Relaxed structures: Y4ScS4

Films of Y4ScS4 were cut with (100), (110) or (101) faces. Each has the bulk's composition, and bare surfaces. Indices refer to the conventional cell of the ordered crystal (I4/m). The in-plane lattice was held at the bulk's, and all atoms relaxed.

The (100) surface of Y4ScS4 (I4/m), 8.4 Å film, relaxed in r2SCAN:
18
Lattice="5.4865 0 0 0 8.5153 0 0 0 20.7077" pbc="T T F"
S 0 7.86 6.353
Y 2.743 7.962 6.657
S 2.743 2.009 7.244
Y 0 1.862 7.498
Sc 2.743 4.222 8.517
S 2.743 6.74 9.006
Y 0 6.756 8.995
S 0 0.826 9.877
Y 2.743 0.85 9.893
Y 0 3.408 10.815
S 2.743 3.432 10.83
S 0 6.033 11.702
Y 2.743 6.017 11.713
Sc 0 0.035 12.191
Y 2.743 2.396 13.209
S 0 2.249 13.464
Y 0 4.811 14.051
S 2.743 4.913 14.355

The (100) surface of Y4ScS4 (I4/m), 8.4 Å film, relaxed in PBEsol:
18
Lattice="5.4225 0 0 0 8.4152 0 0 0 20.7077" pbc="T T F"
S 0 7.75 6.396
Y 2.711 7.852 6.705
S 2.711 1.983 7.277
Y 0 1.821 7.524
Sc 2.711 4.176 8.529
Y 0 6.692 9.012
S 2.711 6.662 9.036
S 0 0.816 9.889
Y 2.711 0.847 9.885
Y 0 3.36 10.823
S 2.711 3.391 10.818
Y 2.711 5.931 11.696
S 0 5.961 11.672
Sc 0 0.032 12.179
Y 2.711 2.386 13.184
S 0 2.225 13.43
Y 0 4.771 14.003
S 2.711 4.873 14.312

The (100) surface of Y4ScS4 (I4/m), 8.4 Å film, relaxed in r2SCAN+SOC:
18
Lattice="5.4881 0 0 0 8.5151 0 0 0 20.7077" pbc="T T F"
S 0 7.86 6.353
Y 2.744 7.96 6.657
S 2.744 2.008 7.244
Y 0 1.863 7.498
Sc 2.744 4.222 8.517
S 2.744 6.74 9.005
Y 0 6.756 8.995
S 0 0.826 9.877
Y 2.744 0.85 9.893
Y 0 3.408 10.814
S 2.744 3.432 10.831
S 0 6.033 11.702
Y 2.744 6.017 11.713
Sc 0 0.035 12.191
Y 2.744 2.395 13.21
S 0 2.249 13.464
Y 0 4.813 14.051
S 2.744 4.912 14.355

The (110) surface of Y4ScS4 (I4/m), 11.9 Å film, relaxed in r2SCAN:
18
Lattice="5.4865 0 0 -2.7433 6.0212 0 0 0 23.6939" pbc="T T F"
S 0 4.9 6.405
Y 2.743 4.91 6.801
S 2.743 2.385 7.531
Y 0 2.552 7.731
Sc 2.743 0.069 8.769
Y 2.743 3.604 10.045
S 0 3.754 10.076
Y 0 1.227 11.16
S 2.743 1.157 11.183
Y 0 4.794 12.534
S 2.743 4.865 12.511
S 0 2.267 13.617
Y 2.743 2.417 13.649
Sc 2.743 5.953 14.924
Y 0 3.469 15.963
S 2.743 3.636 16.163
Y 2.743 1.111 16.893
S 0 1.121 17.289

The (110) surface of Y4ScS4 (I4/m), 11.9 Å film, relaxed in PBEsol:
18
Lattice="5.4225 0 0 -2.7113 5.9504 0 0 0 23.6939" pbc="T T F"
S 0 4.863 6.477
Y 2.711 4.841 6.874
S 2.711 2.337 7.576
Y 0 2.532 7.779
Sc 2.711 0.06 8.827
Y 2.711 3.556 10.071
S 0 3.707 10.093
S 2.711 1.146 11.186
Y 0 1.208 11.184
Y 0 4.742 12.51
S 2.711 4.804 12.508
S 0 2.243 13.601
Y 2.711 2.394 13.622
Sc 2.711 5.89 14.867
Y 0 3.418 15.915
S 2.711 3.614 16.118
Y 2.711 1.11 16.82
S 0 1.088 17.217

The (110) surface of Y4ScS4 (I4/m), 11.9 Å film, relaxed in r2SCAN+SOC:
18
Lattice="5.4881 0 0 -2.744 6.0211 0 0 0 23.6939" pbc="T T F"
S 0 4.903 6.407
Y 2.744 4.914 6.806
S 2.744 2.388 7.532
Y 0 2.553 7.731
Sc 2.744 0.069 8.771
Y 2.744 3.606 10.047
S 0 3.753 10.077
Y 0 1.225 11.158
S 2.744 1.157 11.181
Y 0 4.796 12.535
S 2.744 4.864 12.513
S 0 2.268 13.617
Y 2.744 2.415 13.647
Sc 2.744 5.952 14.923
Y 0 3.468 15.963
S 2.744 3.633 16.162
Y 2.744 1.107 16.887
S 0 1.118 17.286

The (101) surface of Y4ScS4 (I4/m), 9.1 Å film, relaxed in r2SCAN:
18
Lattice="6.6167 -0.0006 0 -1.1368 6.5183 0 0 0 21.2145" pbc="T T F"
Y 4.443 4.146 6.668
S 2.225 2.697 6.859
Y 0.183 1.036 7.447
S 3.253 6.151 7.793
Sc 1.113 4.625 8.23
S 5.651 3.116 8.744
Y 3.366 1.684 9.212
S 1.216 0.071 9.686
Y 4.474 5.14 10.157
Y 0.071 2.164 11.057
S 4.465 0.715 11.529
Y 1.179 5.62 12.003
S 5.51 4.188 12.47
Sc 3.431 2.679 12.985
S 1.292 1.153 13.422
Y 4.362 6.268 13.768
S 2.32 4.608 14.356
Y 0.102 3.158 14.546

The (101) surface of Y4ScS4 (I4/m), 9.1 Å film, relaxed in PBEsol:
18
Lattice="6.539 -0.0006 0 -1.1235 6.4418 0 0 0 21.2145" pbc="T T F"
Y 4.398 4.068 6.715
S 2.197 2.665 6.888
Y 0.172 1.042 7.5
S 3.223 6.074 7.8
Sc 1.141 4.565 8.287
S 5.6 3.087 8.781
Y 3.337 1.641 9.214
S 1.204 0.062 9.695
Y 4.417 5.092 10.155
Y 0.074 2.126 11.059
S 4.41 0.714 11.519
Y 1.154 5.578 12.001
S 5.43 4.13 12.434
Sc 3.35 2.653 12.928
S 1.268 1.144 13.415
Y 4.319 6.177 13.715
S 2.294 4.553 14.327
Y 0.093 3.151 14.5

The (101) surface of Y4ScS4 (I4/m), 9.1 Å film, relaxed in r2SCAN+SOC:
18
Lattice="6.6169 -0.0008 0 -1.1371 6.5184 0 0 0 21.2145" pbc="T T F"
Y 4.443 4.144 6.667
S 2.225 2.696 6.859
Y 0.181 1.037 7.447
S 3.253 6.149 7.792
Sc 1.113 4.625 8.229
S 5.651 3.115 8.745
Y 3.366 1.682 9.211
S 1.216 0.071 9.685
Y 4.474 5.14 10.157
Y 0.07 2.164 11.057
S 4.466 0.715 11.529
Y 1.178 5.622 12.004
S 5.51 4.188 12.47
Sc 3.431 2.679 12.985
S 1.291 1.155 13.423
Y 4.363 6.268 13.768
S 2.319 4.608 14.355
Y 0.101 3.161 14.548
